Relaxed structures: C6H5N3OS

Hydrostatic pressure was applied to C6H5N3OS. The atoms and the lattice relaxed at each pressure.

C6H5N3OS (P21), relaxed in r2SCAN+D3(BJ) (our DFT code) (doubtful: two programs disagree under rVV10):
{"group": "P2_1", "cell": {"a": 7.75, "b": 3.721, "c": 11.409, "beta": 97.49}, "sites": [["C", "2a", 0.0359, 0.6162, 0.3648], ["C", "2a", 0.0687, 0.3681, 0.8362], ["C", "2a", 0.2264, 0.6038, 0.2388], ["C", "2a", 0.2945, 0.4573, 0.348], ["C", "2a", 0.3177, 0.6485, 0.1388], ["C", "2a", 0.4973, 0.5136, 0.1567], ["H", "2a", 0.0065, 0.5764, 0.8822], ["H", "2a", 0.0839, 0.1727, 0.5996], ["H", "2a", 0.1213, 0.168, 0.9008], ["H", "2a", 0.1725, 0.4821, 0.7925], ["H", "2a", 0.4316, 0.0325, 0.9193], ["N", "2a", 0.0593, 0.7046, 0.253], ["N", "2a", 0.1754, 0.4659, 0.4256], ["N", "2a", 0.4172, 0.8745, 0.7489], ["O", "2a", 0.2578, 0.7921, 0.044], ["S", "2a", 0.4945, 0.809, 0.624]]}

C6H5N3OS (P21), relaxed in rVV10 (our DFT code) (doubtful: two programs disagree under rVV10):
{"group": "P2_1", "cell": {"a": 7.74, "b": 3.735, "c": 11.395, "beta": 97.83}, "sites": [["C", "2a", 0.0348, 0.6166, 0.3662], ["C", "2a", 0.0715, 0.3714, 0.8367], ["C", "2a", 0.2264, 0.603, 0.2396], ["C", "2a", 0.2949, 0.4538, 0.3495], ["C", "2a", 0.3187, 0.6503, 0.1395], ["C", "2a", 0.4986, 0.509, 0.1566], ["H", "2a", 0.0085, 0.579, 0.8834], ["H", "2a", 0.0853, 0.1751, 0.5977], ["H", "2a", 0.1254, 0.1703, 0.9016], ["H", "2a", 0.1754, 0.4876, 0.7925], ["H", "2a", 0.4312, 0.0249, 0.9206], ["N", "2a", 0.0582, 0.7064, 0.2536], ["N", "2a", 0.1756, 0.4632, 0.4276], ["N", "2a", 0.4137, 0.8669, 0.7487], ["O", "2a", 0.2589, 0.8038, 0.0447], ["S", "2a", 0.4915, 0.8037, 0.6214]]}

C6H5N3OS (P21), relaxed in PBEsol+D3(BJ) (VASP):
{"group": "P2_1", "cell": {"a": 7.653, "b": 3.646, "c": 11.207, "beta": 97.96}, "sites": [["C", "2a", 0.035, 0.6188, 0.3692], ["C", "2a", 0.0706, 0.3731, 0.8362], ["C", "2a", 0.228, 0.603, 0.2411], ["C", "2a", 0.2977, 0.4511, 0.3529], ["C", "2a", 0.3211, 0.6515, 0.14], ["C", "2a", 0.4989, 0.0041, 0.8423], ["H", "2a", 0.006, 0.5802, 0.8861], ["H", "2a", 0.0867, 0.1818, 0.5936], ["H", "2a", 0.1277, 0.1644, 0.9013], ["H", "2a", 0.1753, 0.4999, 0.7921], ["H", "2a", 0.4269, 0.0144, 0.921], ["N", "2a", 0.0589, 0.7082, 0.2551], ["N", "2a", 0.1772, 0.463, 0.4316], ["N", "2a", 0.4123, 0.86, 0.7452], ["O", "2a", 0.2615, 0.8119, 0.044], ["S", "2a", 0.4885, 0.7998, 0.6178]]}

C6H5N3OS (P21), at 2 GPa, relaxed in r2SCAN+D3(BJ) (our DFT code):
{"group": "P2_1", "cell": {"a": 7.609, "b": 3.516, "c": 11.172, "beta": 97.72}, "sites": [["C", "2a", 0.034, 0.5998, 0.3669], ["C", "2a", 0.0699, 0.3724, 0.8382], ["C", "2a", 0.2297, 0.5988, 0.2404], ["C", "2a", 0.2995, 0.4432, 0.3517], ["C", "2a", 0.3227, 0.6552, 0.1395], ["C", "2a", 0.4931, 0.0257, 0.8418], ["H", "2a", 0.0036, 0.584, 0.8864], ["H", "2a", 0.0887, 0.1547, 0.5974], ["H", "2a", 0.1258, 0.1601, 0.9028], ["H", "2a", 0.1735, 0.5027, 0.7943], ["H", "2a", 0.4209, 0.0524, 0.919], ["N", "2a", 0.0588, 0.6985, 0.2537], ["N", "2a", 0.1772, 0.4451, 0.4297], ["N", "2a", 0.4049, 0.8818, 0.7451], ["O", "2a", 0.2603, 0.8087, 0.043], ["S", "2a", 0.4837, 0.802, 0.6188]]}

C6H5N3OS (P21), at 2 GPa, relaxed in rVV10 (our DFT code):
{"group": "P2_1", "cell": {"a": 7.624, "b": 3.542, "c": 11.198, "beta": 97.94}, "sites": [["C", "2a", 0.033, 0.6011, 0.3675], ["C", "2a", 0.0721, 0.375, 0.8389], ["C", "2a", 0.2293, 0.598, 0.2406], ["C", "2a", 0.2992, 0.4409, 0.3522], ["C", "2a", 0.323, 0.6555, 0.1398], ["C", "2a", 0.4928, 0.0216, 0.8422], ["H", "2a", 0.0054, 0.5869, 0.8871], ["H", "2a", 0.0897, 0.1581, 0.5964], ["H", "2a", 0.1282, 0.1629, 0.9041], ["H", "2a", 0.1761, 0.5047, 0.7946], ["H", "2a", 0.4214, 0.0459, 0.9203], ["N", "2a", 0.0578, 0.7, 0.2537], ["N", "2a", 0.1768, 0.4437, 0.4306], ["N", "2a", 0.4027, 0.8759, 0.7455], ["O", "2a", 0.2606, 0.8173, 0.0435], ["S", "2a", 0.482, 0.7977, 0.6173]]}

C6H5N3OS (P21), at 2 GPa, relaxed in PBEsol+D3(BJ) (VASP):
{"group": "P2_1", "cell": {"a": 7.549, "b": 3.441, "c": 11.026, "beta": 98.02}, "sites": [["C", "2a", 0.0336, 0.5986, 0.3702], ["C", "2a", 0.0706, 0.3744, 0.8382], ["C", "2a", 0.2316, 0.5978, 0.2421], ["C", "2a", 0.3027, 0.4366, 0.3554], ["C", "2a", 0.3261, 0.6591, 0.1406], ["C", "2a", 0.4889, 0.0234, 0.8405], ["H", "2a", 0.003, 0.5903, 0.8885], ["H", "2a", 0.0908, 0.158, 0.5927], ["H", "2a", 0.1283, 0.1544, 0.9045], ["H", "2a", 0.1762, 0.5121, 0.7939], ["H", "2a", 0.4156, 0.0456, 0.9199], ["N", "2a", 0.059, 0.6992, 0.2552], ["N", "2a", 0.179, 0.439, 0.4341], ["N", "2a", 0.4001, 0.8745, 0.7416], ["O", "2a", 0.2629, 0.8263, 0.043], ["S", "2a", 0.4782, 0.796, 0.6136]]}

C6H5N3OS (P21), at 4 GPa, relaxed in r2SCAN+D3(BJ) (our DFT code):
{"group": "P2_1", "cell": {"a": 7.522, "b": 3.393, "c": 11.041, "beta": 97.52}, "sites": [["C", "2a", 0.0325, 0.5943, 0.3677], ["C", "2a", 0.0691, 0.3735, 0.8405], ["C", "2a", 0.2322, 0.5949, 0.241], ["C", "2a", 0.3024, 0.4378, 0.3538], ["C", "2a", 0.3263, 0.6537, 0.1393], ["C", "2a", 0.4863, 0.0329, 0.8408], ["H", "2a", 0.0001, 0.0873, 0.1103], ["H", "2a", 0.092, 0.1502, 0.5965], ["H", "2a", 0.1256, 0.1524, 0.9051], ["H", "2a", 0.1738, 0.5139, 0.7972], ["H", "2a", 0.4127, 0.0647, 0.9186], ["N", "2a", 0.0588, 0.6945, 0.2534], ["N", "2a", 0.1775, 0.4387, 0.432], ["N", "2a", 0.3968, 0.8898, 0.7426], ["O", "2a", 0.2619, 0.8051, 0.041], ["S", "2a", 0.4774, 0.8014, 0.6154]]}

C6H5N3OS (P21), at 4 GPa, relaxed in rVV10 (our DFT code):
{"group": "P2_1", "cell": {"a": 7.543, "b": 3.419, "c": 11.087, "beta": 97.7}, "sites": [["C", "2a", 0.0317, 0.5961, 0.3682], ["C", "2a", 0.0708, 0.3762, 0.8409], ["C", "2a", 0.2318, 0.594, 0.2412], ["C", "2a", 0.3021, 0.436, 0.3542], ["C", "2a", 0.3266, 0.6536, 0.1397], ["C", "2a", 0.486, 0.0283, 0.8412], ["H", "2a", 0.0014, 0.5907, 0.8901], ["H", "2a", 0.0928, 0.1543, 0.5958], ["H", "2a", 0.127, 0.1556, 0.9062], ["H", "2a", 0.1761, 0.515, 0.7975], ["H", "2a", 0.4133, 0.0569, 0.9197], ["N", "2a", 0.0579, 0.696, 0.2534], ["N", "2a", 0.1771, 0.4381, 0.4328], ["N", "2a", 0.3948, 0.8834, 0.743], ["O", "2a", 0.2622, 0.8132, 0.0416], ["S", "2a", 0.4761, 0.7977, 0.6142]]}

C6H5N3OS (P21), at 4 GPa, relaxed in PBEsol+D3(BJ) (VASP):
{"group": "P2_1", "cell": {"a": 7.462, "b": 3.325, "c": 10.933, "beta": 98.18}, "sites": [["C", "2a", 0.0308, 0.594, 0.37], ["C", "2a", 0.0716, 0.3797, 0.8407], ["C", "2a", 0.2321, 0.5933, 0.2424], ["C", "2a", 0.3037, 0.4275, 0.3567], ["C", "2a", 0.3284, 0.6611, 0.1413], ["C", "2a", 0.4849, 0.0223, 0.8396], ["H", "2a", 0.0007, 0.5938, 0.8928], ["H", "2a", 0.0951, 0.1559, 0.5928], ["H", "2a", 0.1319, 0.1507, 0.9062], ["H", "2a", 0.1771, 0.5309, 0.797], ["H", "2a", 0.4112, 0.0439, 0.9199], ["N", "2a", 0.0575, 0.698, 0.2545], ["N", "2a", 0.1779, 0.4305, 0.4353], ["N", "2a", 0.3949, 0.871, 0.7396], ["O", "2a", 0.2656, 0.8425, 0.0441], ["S", "2a", 0.4739, 0.7903, 0.6106]]}

C6H5N3OS (P21), at 6 GPa, relaxed in r2SCAN+D3(BJ) (our DFT code):
{"group": "P2_1", "cell": {"a": 7.519, "b": 3.301, "c": 10.749, "beta": 95.58}, "sites": [["C", "2a", 0.0384, 0.5619, 0.3694], ["C", "2a", 0.0566, 0.3537, 0.8426], ["C", "2a", 0.2433, 0.5857, 0.2395], ["C", "2a", 0.3122, 0.4309, 0.3547], ["C", "2a", 0.3389, 0.6496, 0.1343], ["C", "2a", 0.4687, 0.1003, 0.8408], ["H", "2a", 0.0168, 0.0562, 0.1022], ["H", "2a", 0.0882, 0.1091, 0.5935], ["H", "2a", 0.1193, 0.1242, 0.9041], ["H", "2a", 0.1566, 0.5192, 0.7975], ["H", "2a", 0.3918, 0.1868, 0.9165], ["N", "2a", 0.0678, 0.6689, 0.2523], ["N", "2a", 0.1834, 0.4143, 0.4346], ["N", "2a", 0.3801, 0.9601, 0.7409], ["O", "2a", 0.271, 0.7478, 0.0289], ["S", "2a", 0.4664, 0.8165, 0.6151]]}

C6H5N3OS (P21), at 6 GPa, relaxed in PBEsol+D3(BJ) (VASP):
{"group": "P2_1", "cell": {"a": 7.477, "b": 3.236, "c": 10.571, "beta": 95.43}, "sites": [["C", "2a", 0.0393, 0.5502, 0.3713], ["C", "2a", 0.0533, 0.3499, 0.844], ["C", "2a", 0.2476, 0.5786, 0.2395], ["C", "2a", 0.3165, 0.4164, 0.3567], ["C", "2a", 0.3457, 0.6528, 0.1338], ["C", "2a", 0.4608, 0.1201, 0.8384], ["H", "2a", 0.0223, 0.0515, 0.0973], ["H", "2a", 0.0893, 0.1028, 0.59], ["H", "2a", 0.1201, 0.1128, 0.9061], ["H", "2a", 0.1536, 0.5287, 0.7979], ["H", "2a", 0.3818, 0.2307, 0.9136], ["N", "2a", 0.0705, 0.6618, 0.2522], ["N", "2a", 0.1856, 0.3974, 0.4375], ["N", "2a", 0.3727, 0.973, 0.7364], ["O", "2a", 0.2778, 0.7503, 0.025], ["S", "2a", 0.4606, 0.8083, 0.611]]}
